Relaxed structures: Lu2Si2O7

In Lu2Si2O7, a fraction x of the Lu atoms was replaced by La. Every composition used one cell of 44 atoms with 8 of these sites, and the atoms and the lattice relaxed.

Lu2Si2O7 (P43212), relaxed in r2SCAN:
{"group": "P4_32_12", "cell": {"a": 6.556, "c": 11.953}, "sites": [["Lu", "8b", 0.1247, 0.6477, 0.8659], ["O", "4a", 0.185, 0.815, 0.25], ["O", "8b", 0.0286, 0.9316, 0.6252], ["O", "8b", 0.0535, 0.3351, 0.9262], ["O", "8b", 0.1385, 0.6942, 0.0483], ["Si", "8b", 0.0987, 0.8472, 0.3779]]}

Lu2Si2O7 (P43212), relaxed in PBEsol:
{"group": "P4_32_12", "cell": {"a": 6.548, "c": 11.937}, "sites": [["Lu", "8b", 0.126, 0.6469, 0.8656], ["O", "4a", 0.1853, 0.8147, 0.25], ["O", "8b", 0.0301, 0.9304, 0.6244], ["O", "8b", 0.0551, 0.335, 0.9266], ["O", "8b", 0.1386, 0.6919, 0.0479], ["Si", "8b", 0.099, 0.848, 0.3785]]}

LaLu7Si8O28 (P1), relaxed in PBEsol:
44
Lattice="6.606 0.0074 0.0264 0.0074 6.5863 -0.0078 0.0482 -0.0142 12.0157" pbc="T T T"
O 4.533 4.514 0.03
O 0.915 4.679 0.444
O 2.236 0.338 0.896
La 1.005 2.549 1.385
Si 1.007 5.955 1.433
O 6.376 0.425 1.522
O 3.23 2.814 1.548
Lu 4.276 0.814 1.622
Si 4.35 3.979 1.587
O 5.519 3.029 2.279
O 4.178 5.344 2.451
O 1.185 5.29 2.944
O 1.314 2.385 3.738
O 3.714 1.091 3.924
Lu 5.797 2.309 4.448
O 6.18 0.177 4.51
Si 2.713 2.275 4.549
Si 0.674 5.547 4.513
O 3.801 3.485 4.591
Lu 4.178 5.61 4.63
O 6.264 4.378 5.152
O 2.054 5.652 5.383
O 2.204 1.991 6.09
O 5.725 2.013 6.617
O 4.422 6.21 6.878
Lu 5.654 4.11 7.416
Si 5.616 0.627 7.472
O 0.22 6.109 7.478
Si 2.35 2.635 7.593
O 3.527 3.759 7.563
Lu 2.356 5.77 7.586
O 1.123 3.651 8.101
O 2.415 1.261 8.475
O 5.347 1.169 9.002
O 5.354 4.209 9.604
O 2.979 5.48 9.902
Lu 0.867 4.275 10.325
O 0.504 6.401 10.439
Si 5.978 0.998 10.518
Si 3.991 4.288 10.504
Lu 2.514 0.949 10.616
O 2.88 3.092 10.564
O 0.379 2.216 10.98
O 4.63 0.904 11.445

La5Lu3Si8O28 (P1), relaxed in PBEsol:
44
Lattice="6.7829 0.0072 -0.1218 0.0073 6.8083 0.0792 -0.2224 0.1444 12.2802" pbc="T T T"
O 4.621 4.661 -0.017
O 2.353 0.174 0.865
O 0.876 4.726 0.865
O 3.145 2.9 1.391
Lu 0.968 2.583 1.487
Si 4.382 3.969 1.491
O 0.004 0.511 1.57
La 4.496 0.724 1.634
Si 1.135 6.138 1.648
O 5.624 2.993 2.061
O 4.276 5.27 2.459
O 1.338 5.686 3.247
O 1.248 2.581 3.63
O 3.446 1.065 3.928
O 6.168 0.266 4.323
Lu 5.958 2.46 4.433
Si 2.613 2.352 4.521
O 3.857 3.415 4.568
La 3.944 5.73 4.749
Si 0.499 5.867 4.674
O 6.332 4.589 5.025
O 1.746 6.004 5.727
O 1.924 2.321 6.031
O 5.774 2.004 6.569
O 4.39 6.577 7.216
O 3.316 4.061 7.455
La 5.616 4.255 7.505
Si 5.642 0.747 7.617
Si 2.184 2.877 7.576
Lu 2.255 6.13 7.828
O 0.082 6.46 7.944
O 1.017 3.806 8.297
O 2.394 1.485 8.407
O 5.487 1.541 9.094
O 5.192 4.491 9.802
O 2.897 5.853 10.056
Si 5.963 1.297 10.683
O 2.765 3.461 10.701
Si 3.857 4.649 10.699
La 0.631 4.659 10.741
La 2.395 1.237 10.803
O 0.248 6.879 10.853
O 0.142 2.465 11.491
O 4.62 1.119 11.56

La7LuSi8O28 (P1), relaxed in PBEsol:
44
Lattice="6.8508 0.016 -0.1199 0.0161 6.9277 -0.01 -0.2191 -0.0185 12.4472" pbc="T T T"
O 0.942 4.973 0.671
O 2.304 0.335 0.955
O 3.335 3.011 1.286
La 1.072 2.68 1.388
Si 4.504 4.142 1.374
O 6.771 0.491 1.582
La 4.512 0.833 1.581
Si 1.134 6.298 1.593
O 5.713 3.182 1.996
O 4.324 5.438 2.346
O 1.376 5.731 3.167
O 1.51 2.658 3.684
O 3.715 1.214 4.072
O 6.337 0.092 4.453
La 6.13 2.375 4.481
Si 2.773 2.434 4.686
Si 0.632 5.836 4.67
La 4.136 5.876 4.657
O 3.922 3.58 4.9
O 6.527 4.624 5.113
O 1.914 6.027 5.673
O 1.951 2.249 6.125
O 5.777 1.812 6.759
O 4.423 6.467 7.215
La 5.52 4.13 7.521
Si 5.665 0.515 7.747
Si 2.093 2.757 7.714
O 3.2 3.965 7.728
Lu 2.271 6.096 7.809
O 0.068 6.347 7.964
O 0.825 3.575 8.373
O 2.344 1.332 8.498
O 5.401 1.227 9.232
O 5.162 4.425 9.825
O 2.866 5.797 10.109
La 0.567 4.605 10.714
Si 3.832 4.584 10.744
Si 5.991 1.131 10.781
O 2.74 3.384 10.812
La 2.409 1.11 10.868
O 0.262 6.857 10.919
O 0.089 2.368 11.422
O 4.66 0.992 11.707
O 4.443 4.79 12.291

La2Si2O7 (P43212), relaxed in PBEsol:
{"group": "P4_32_12", "cell": {"a": 6.938, "c": 12.563}, "sites": [["La", "8b", 0.114, 0.6609, 0.8682], ["O", "4a", 0.1854, 0.8146, 0.25], ["O", "8b", 0.011, 0.9321, 0.6329], ["O", "8b", 0.0465, 0.3369, 0.9188], ["O", "8b", 0.1377, 0.7168, 0.053], ["Si", "8b", 0.0925, 0.8392, 0.3721]]}
